MgPt4Pd4 (I4/mmm)

The starting structure is a calculated one from the Alexandria database (agm006048363).

Method
r2SCAN: meta-GGA DFT (VASP), gave the structure
PBEsol: plane-wave DFT (VASP), relaxed for itself
MACE-MPA-0: machine-learned potential, relaxed for itself

Computing times, on virtual CPUs of a shared Intel Xeon server
Method | k-points | One run
r2SCAN (VASP) | 9×9×9 | not given
r2SCAN (GPAW) | 9×9×9 | 12 min on 8 CPUs
PBEsol (VASP) | 9×9×9 | not given
MVS (VASP) | 9×9×9 | not given
MACE-MPA-0 | n/a | under 1 s on 1 CPU
One run is the wall time to compute the 9-atom cell from scratch, at fixed geometry with those k-points, plus any analysis of its bands, orbitals and charges, which differs between methods.

The density of states is a broadened average over interpolated bands, and can be 20% or more from the value at the Fermi level itself.

Properties
Formation energy (eV/atom): r2SCAN gives −0.282, PBEsol gives −0.260, MACE-MPA-0 gives −0.259
Volume per atom (Å³): r2SCAN gives 15.11, PBEsol gives 14.78, MACE-MPA-0 gives 15.48
Bulk modulus (GPa): MACE-MPA-0 gives 177
Density of states at E_F (states/eV per atom): r2SCAN gives 1.01, PBEsol gives 1.08
Highest phonon at Γ (cm⁻¹): PBEsol gives 287, MACE-MPA-0 gives 261

It has no band gap in r2SCAN, and the states at the Fermi level are mainly Pt d and Pd d.

Stability
At 0 K, PBEsol finds no imaginary vibration at the zone centre.

Structure
The crystal is tetragonal (I4/mmm). Its primitive cell in extended XYZ format, in Å:
9
Lattice="-4.1996 4.1996 1.9279 4.1996 -4.1996 1.9279 4.1996 4.1996 -1.9279" pbc="T T T"
Mg 0 0 0
Pd 2.81 2.81 0
Pd 1.389 1.389 1.928
Pd 1.389 -1.389 1.928
Pd -1.389 1.389 1.928
Pt 2.79 0 0
Pt 5.609 0 0
Pt 0 2.79 0
Pt 0 5.609 0